Relaxed structures: NbWO4

Hydrostatic pressure was applied to NbWO4. The atoms and the lattice relaxed at each pressure.

NbWO4 (Cmmm), unstable to distortion according to a learned potential, relaxed in PBE (GPAW):
{"group": "Cmmm", "cell": {"a": 7.021, "b": 7.085, "c": 2.794}, "sites": [["Nb", "2a", 0, 0, 0], ["O", "4h", 0.2196, 0, 0.5], ["O", "4i", 0, 0.2884, 0], ["W", "2c", 0, 0.5, 0.5]]}

NbWO4 (Cmmm), at 2 GPa, relaxed in PBE (GPAW):
{"group": "Cmmm", "cell": {"a": 7.006, "b": 7.069, "c": 2.784}, "sites": [["Nb", "2a", 0, 0, 0], ["O", "4h", 0.2197, 0, 0.5], ["O", "4i", 0, 0.288, 0], ["W", "2c", 0, 0.5, 0.5]]}

NbWO4 (Cmmm), at 4 GPa, relaxed in PBE (GPAW):
{"group": "Cmmm", "cell": {"a": 6.991, "b": 7.053, "c": 2.776}, "sites": [["Nb", "2a", 0, 0, 0], ["O", "4h", 0.2198, 0, 0.5], ["O", "4i", 0, 0.2877, 0], ["W", "2c", 0, 0.5, 0.5]]}

NbWO4 (Cmmm), at 6 GPa, relaxed in PBE (GPAW):
{"group": "Cmmm", "cell": {"a": 6.976, "b": 7.038, "c": 2.768}, "sites": [["Nb", "2a", 0, 0, 0], ["O", "4h", 0.2198, 0, 0.5], ["O", "4i", 0, 0.2874, 0], ["W", "2c", 0, 0.5, 0.5]]}
